Relaxed structures from a DFT study of As on Al's site in Al2O3 (R-3c)

They can include metastable forms, forms that only their symmetry keeps from distorting, and reference structures, such as a clean host or a free molecule. Many lattices were held, and may come from another functional.

A supercell with the defect (31 Al, 1 As and 48 O atoms, charge +2), relaxed in r2SCAN:
80
Lattice="-4.7539 -8.2341 0 -9.5079 0 0 -4.7539 -2.7447 -8.6536" pbc="T T T"
Al -14.261 -8.234 -8.42
Al -9.538 -8.207 -8.438
Al -7.139 -4.158 -8.438
Al -11.846 -4.104 -8.438
O -13.323 -9.621 -7.582
O -15.932 -8.354 -7.581
O -11.165 -8.363 -7.568
O -8.788 -6.757 -7.576
O -13.531 -6.726 -7.582
O -10.966 -5.479 -7.576
O -6.19 -5.489 -7.57
O -8.769 -4.231 -7.575
O -11.168 -2.616 -7.569
O -8.649 -9.64 -7.524
O -13.531 -4.156 -7.523
O -6.343 -2.669 -7.524
Al -11.87 -6.852 -6.735
Al -7.147 -6.855 -6.735
Al -9.506 -2.763 -6.735
As -4.754 -2.745 -6.671
Al -9.508 -5.49 -6.251
Al -16.572 -9.567 -6.246
Al -11.952 -9.569 -6.246
Al -14.261 -5.567 -6.246
O -10.239 -9.756 -5.428
O -14.971 -9.718 -5.407
O -12.623 -8.109 -5.408
O -7.861 -8.132 -5.416
O -15.191 -6.878 -5.407
O -10.429 -6.868 -5.415
O -12.619 -5.597 -5.416
O -7.854 -5.6 -5.415
O -10.241 -4.004 -5.416
O -5.449 -3.993 -5.43
O -12.835 -2.723 -5.428
O -8.044 -2.743 -5.416
Al -9.486 -8.199 -4.552
Al -11.865 -4.154 -4.552
Al -7.172 -4.116 -4.553
Al -14.262 -8.235 -4.545
Al -11.887 -6.872 -4.085
Al -7.121 -6.858 -4.085
Al -9.516 -2.738 -4.085
Al -4.754 -2.744 -3.956
O -10.952 -8.25 -3.268
O -6.396 -5.359 -3.268
O -11.176 -2.858 -3.268
O -6.209 -8.232 -3.24
O -13.532 -6.975 -3.239
O -8.767 -6.972 -3.243
O -11.163 -5.388 -3.244
O -8.593 -4.107 -3.244
O -3.832 -4.13 -3.242
O -6.413 -2.85 -3.241
O -8.783 -1.26 -3.24
O -4.016 -1.253 -3.242
Al -9.508 -5.49 -2.417
Al -4.763 -5.504 -2.408
Al -7.139 -1.358 -2.408
Al -2.359 -1.373 -2.408
Al -14.262 -8.234 -1.921
Al -9.49 -8.236 -1.916
Al -11.895 -4.133 -1.917
Al -7.139 -4.101 -1.916
O -12.611 -8.339 -1.071
O -7.837 -8.349 -1.059
O -10.215 -6.756 -1.089
O -5.49 -6.755 -1.072
O -12.818 -5.508 -1.059
O -8.058 -5.47 -1.088
O -10.249 -4.246 -1.089
O -5.488 -4.227 -1.088
O -7.869 -2.615 -1.059
O -3.105 -2.642 -1.088
O -10.422 -1.378 -1.071
O -5.669 -1.369 -1.088
Al -11.845 -6.867 -0.284
Al -7.147 -6.826 -0.284
Al -9.532 -2.778 -0.284
Al -4.754 -2.745 -0.241

A supercell with the defect (63 Al, 1 As and 96 O atoms, charge +2), relaxed in r2SCAN:
160
Lattice="9.5079 -5.4894 -4.3268 0 10.9788 -4.3268 9.5079 5.4894 4.3268" pbc="T T T"
O 10.24 4.078 -7.52
O 7.92 5.561 -7.52
O 10.364 6.829 -7.52
As 9.508 5.489 -6.668
Al 9.511 2.666 -6.248
Al 7.061 6.898 -6.248
Al 11.952 6.904 -6.248
O 11.151 0.113 -5.41
O 8.583 1.362 -5.404
O 6.414 2.642 -5.415
O 11.147 2.64 -5.412
O 8.814 4.243 -5.429
O 13.521 4.233 -5.415
O 6.221 5.495 -5.412
O 10.934 5.512 -5.429
O 8.775 6.713 -5.429
O 4.031 6.754 -5.41
O 13.545 6.752 -5.404
O 11.156 8.333 -5.412
O 6.396 8.354 -5.404
O 8.589 9.593 -5.415
O 13.342 9.6 -5.41
Al 9.508 -0.004 -4.559
Al 4.751 8.236 -4.559
Al 14.265 8.236 -4.559
Al 7.088 4.118 -4.543
Al 11.905 4.08 -4.543
Al 9.53 8.27 -4.543
Al 9.476 -2.717 -4.114
Al 7.13 1.369 -4.086
Al 11.884 1.358 -4.081
Al 4.742 5.497 -4.081
Al 14.265 5.489 -4.086
Al 2.417 9.62 -4.114
Al 7.129 9.609 -4.086
Al 11.898 9.613 -4.081
Al 16.631 9.565 -4.114
Al 9.508 5.489 -3.953
O 12.584 -2.866 -3.254
O 7.871 2.871 -3.268
O 12.594 5.38 -3.268
O 0.734 7.003 -3.254
O 8.06 8.216 -3.268
O 15.206 12.331 -3.254
O 7.851 -2.877 -3.24
O 10.231 -1.276 -3.244
O 8.054 -0.002 -3.247
O 12.806 -0.003 -3.243
O 5.486 1.264 -3.25
O 10.236 1.254 -3.245
O 14.991 1.258 -3.237
O 3.102 2.856 -3.237
O 12.608 2.85 -3.243
O 5.673 4.124 -3.243
O 10.43 4.107 -3.246
O 15.179 4.119 -3.25
O 3.102 5.379 -3.243
O 7.85 5.382 -3.246
O 5.476 6.976 -3.245
O 10.244 6.979 -3.246
O 14.991 6.976 -3.247
O 3.288 8.246 -3.244
O 12.812 8.238 -3.245
O 17.582 8.238 -3.24
O 5.479 9.495 -3.247
O 10.243 9.494 -3.243
O 15.005 9.498 -3.244
O 3.091 11.108 -3.24
O 7.86 11.086 -3.25
O 12.615 11.092 -3.243
O 10.431 12.353 -3.237
Al 7.131 -1.361 -2.406
Al 11.881 -1.358 -2.403
Al 4.756 2.746 -2.407
Al 9.506 2.729 -2.392
Al 14.26 2.746 -2.407
Al 2.392 6.858 -2.403
Al 7.118 6.871 -2.392
Al 11.9 6.868 -2.392
Al 16.629 6.855 -2.406
Al 4.764 10.973 -2.406
Al 9.508 10.976 -2.407
Al 14.252 10.968 -2.403
Al 4.766 -0.001 -1.934
Al 9.506 -0.002 -1.919
Al 14.265 0 -1.918
Al 2.376 4.115 -1.918
Al 7.128 4.117 -1.905
Al 11.886 4.114 -1.905
Al 16.634 4.128 -1.934
Al 4.753 8.237 -1.919
Al 9.51 8.236 -1.905
Al 14.265 8.234 -1.919
Al 7.124 12.342 -1.934
Al 11.884 12.353 -1.918
O 3.834 -1.366 -1.081
O 1.645 -0.102 -1.065
O 6.408 -0.113 -1.086
O 11.156 -0.118 -1.08
O 15.93 -0.112 -1.058
O 4.044 1.482 -1.089
O 8.779 1.482 -1.085
O 13.538 1.483 -1.074
O 18.282 1.476 -1.065
O 1.446 2.729 -1.058
O 6.214 2.746 -1.083
O 10.963 2.742 -1.078
O 15.71 2.761 -1.089
O 4.024 4.002 -1.074
O 8.782 4.007 -1.085
O 13.531 4.009 -1.083
O 18.281 4.003 -1.081
O 6.401 5.603 -1.078
O 11.154 5.602 -1.085
O 15.91 5.606 -1.086
O 3.828 6.866 -1.08
O 8.587 6.859 -1.085
O 13.343 6.862 -1.085
O 6.402 8.124 -1.085
O 11.159 8.123 -1.078
O 8.779 9.714 -1.083
O 13.54 9.72 -1.08
O 6.206 10.975 -1.086
O 10.962 10.983 -1.074
O 8.77 12.225 -1.089
O 6.408 13.83 -1.081
O 11.148 13.851 -1.058
O 8.597 15.095 -1.065
Al 2.421 1.371 -0.286
Al 16.618 1.411 -0.286
Al 9.485 13.686 -0.286
Al 7.132 1.37 -0.245
Al 11.884 1.37 -0.238
Al 4.753 5.492 -0.238
Al 9.508 5.489 -0.237
Al 14.263 5.491 -0.245
Al 7.129 9.606 -0.245
Al 11.888 9.607 -0.238
Al 9.51 2.743 0.244
Al 14.252 2.749 0.238
Al 4.762 2.751 0.238
Al 7.129 6.861 0.244
Al 11.885 6.864 0.244
Al 9.51 10.968 0.238
O 5.67 1.373 1.08
O 7.861 2.631 1.083
O 12.614 2.633 1.091
O 5.482 4.228 1.091
O 10.236 4.229 1.088
O 14.992 4.224 1.08
O 8.053 5.489 1.088
O 12.807 5.492 1.083
O 10.235 6.75 1.088
O 7.856 8.345 1.083
O 10.429 9.607 1.091
O 7.862 10.871 1.08
Al 7.133 4.113 1.909
Al 11.888 4.121 1.909
Al 9.503 8.234 1.909
Al 9.508 5.489 2.398

A supercell with the defect (31 Al, 1 As and 48 O atoms, charge +2), relaxed in HSE06:
80
Lattice="-4.7509 -8.2288 0 -9.5018 0 0 -4.7509 -2.7429 -8.6486" pbc="T T T"
Al -14.252 -8.229 -8.411
Al -9.532 -8.203 -8.428
Al -7.133 -4.154 -8.429
Al -11.84 -4.101 -8.429
O -13.313 -9.615 -7.575
O -11.159 -8.357 -7.562
O -15.922 -8.349 -7.575
O -8.783 -6.752 -7.569
O -13.522 -6.72 -7.575
O -10.959 -5.474 -7.569
O -6.186 -5.486 -7.563
O -8.763 -4.229 -7.568
O -11.16 -2.613 -7.563
O -8.648 -9.64 -7.512
O -13.525 -4.146 -7.512
O -6.331 -2.668 -7.513
Al -7.143 -6.85 -6.729
Al -11.862 -6.847 -6.729
Al -9.5 -2.761 -6.729
As -4.75 -2.743 -6.658
Al -16.562 -9.561 -6.24
Al -11.944 -9.563 -6.24
Al -14.252 -5.562 -6.24
Al -9.502 -5.486 -6.243
O -10.23 -9.753 -5.426
O -14.962 -9.712 -5.402
O -12.615 -8.104 -5.402
O -7.856 -8.127 -5.411
O -15.181 -6.874 -5.402
O -10.422 -6.863 -5.409
O -12.61 -5.593 -5.41
O -7.848 -5.596 -5.41
O -10.235 -4.001 -5.41
O -5.444 -3.986 -5.428
O -12.831 -2.722 -5.426
O -8.038 -2.741 -5.41
Al -14.252 -8.229 -4.541
Al -9.479 -8.193 -4.548
Al -11.857 -4.151 -4.548
Al -7.167 -4.113 -4.548
Al -11.879 -6.867 -4.079
Al -7.116 -6.853 -4.079
Al -9.51 -2.736 -4.079
Al -4.75 -2.742 -3.947
O -10.944 -8.244 -3.264
O -6.392 -5.354 -3.264
O -11.169 -2.857 -3.263
O -6.204 -8.227 -3.235
O -13.524 -6.97 -3.235
O -8.761 -6.968 -3.239
O -11.156 -5.384 -3.239
O -8.587 -4.103 -3.239
O -3.83 -4.127 -3.237
O -6.409 -2.848 -3.237
O -8.777 -1.258 -3.235
O -4.013 -1.252 -3.237
Al -9.501 -5.486 -2.414
Al -4.761 -5.501 -2.404
Al -7.134 -1.355 -2.405
Al -2.357 -1.373 -2.405
Al -14.253 -8.229 -1.916
Al -9.483 -8.231 -1.911
Al -11.888 -4.13 -1.911
Al -7.134 -4.097 -1.911
O -12.603 -8.333 -1.068
O -7.83 -8.344 -1.054
O -10.208 -6.751 -1.086
O -5.487 -6.75 -1.068
O -12.81 -5.505 -1.054
O -8.054 -5.466 -1.085
O -10.243 -4.244 -1.085
O -5.484 -4.224 -1.084
O -7.864 -2.612 -1.055
O -3.103 -2.64 -1.085
O -10.415 -1.378 -1.068
O -5.665 -1.368 -1.084
Al -11.836 -6.862 -0.282
Al -7.142 -6.82 -0.282
Al -9.526 -2.777 -0.283
Al -4.751 -2.743 -0.238

A supercell with the defect (31 Al, 1 As and 48 O atoms, charge +2), relaxed in PBEsol:
80
Lattice="-4.7727 -8.2666 0 -9.5455 0 0 -4.7727 -2.7555 -8.6721" pbc="T T T"
Al -9.576 -8.238 -8.451
Al -7.168 -4.175 -8.451
Al -11.891 -4.121 -8.451
Al -14.318 -8.267 -8.432
O -13.375 -9.66 -7.596
O -15.995 -8.387 -7.595
O -11.209 -8.398 -7.581
O -13.584 -6.751 -7.596
O -8.824 -6.78 -7.589
O -11.007 -5.5 -7.59
O -6.213 -5.509 -7.583
O -8.805 -4.25 -7.589
O -11.214 -2.624 -7.582
O -8.675 -9.672 -7.54
O -13.583 -4.182 -7.539
O -6.378 -2.676 -7.54
Al -11.917 -6.879 -6.75
Al -7.175 -6.881 -6.75
Al -9.544 -2.774 -6.75
As -4.772 -2.755 -6.685
Al -16.637 -9.604 -6.253
Al -12 -9.607 -6.253
Al -14.317 -5.589 -6.254
Al -9.545 -5.511 -6.258
O -15.028 -9.759 -5.416
O -10.282 -9.795 -5.431
O -7.891 -8.162 -5.425
O -12.673 -8.138 -5.417
O -15.253 -6.907 -5.416
O -10.472 -6.894 -5.424
O -12.666 -5.621 -5.425
O -7.883 -5.624 -5.424
O -10.28 -4.018 -5.424
O -5.469 -4.011 -5.433
O -8.078 -2.754 -5.425
O -12.884 -2.731 -5.431
Al -14.318 -8.267 -4.555
Al -9.523 -8.23 -4.562
Al -11.912 -4.171 -4.562
Al -7.201 -4.132 -4.562
Al -11.933 -6.898 -4.088
Al -7.149 -6.885 -4.088
Al -9.553 -2.749 -4.088
Al -4.772 -2.755 -3.958
O -10.993 -8.282 -3.272
O -6.422 -5.377 -3.272
O -11.221 -2.871 -3.272
O -6.231 -8.264 -3.244
O -13.586 -7.004 -3.244
O -8.802 -7.001 -3.247
O -11.208 -5.407 -3.247
O -8.626 -4.123 -3.247
O -3.844 -4.147 -3.246
O -6.441 -2.863 -3.246
O -8.818 -1.263 -3.244
O -4.032 -1.254 -3.246
Al -9.545 -5.511 -2.422
Al -4.782 -5.526 -2.413
Al -7.167 -1.363 -2.414
Al -2.368 -1.378 -2.414
Al -14.318 -8.267 -1.92
Al -9.527 -8.268 -1.915
Al -11.942 -4.149 -1.915
Al -7.167 -4.117 -1.915
O -12.66 -8.374 -1.071
O -7.867 -8.384 -1.059
O -10.255 -6.781 -1.088
O -5.51 -6.78 -1.071
O -12.871 -5.529 -1.059
O -8.092 -5.491 -1.088
O -10.289 -4.265 -1.088
O -5.508 -4.245 -1.088
O -3.117 -2.651 -1.089
O -7.899 -2.623 -1.059
O -10.465 -1.383 -1.071
O -5.693 -1.375 -1.088
Al -11.893 -6.894 -0.284
Al -7.175 -6.854 -0.284
Al -9.569 -2.788 -0.285
Al -4.773 -2.756 -0.242
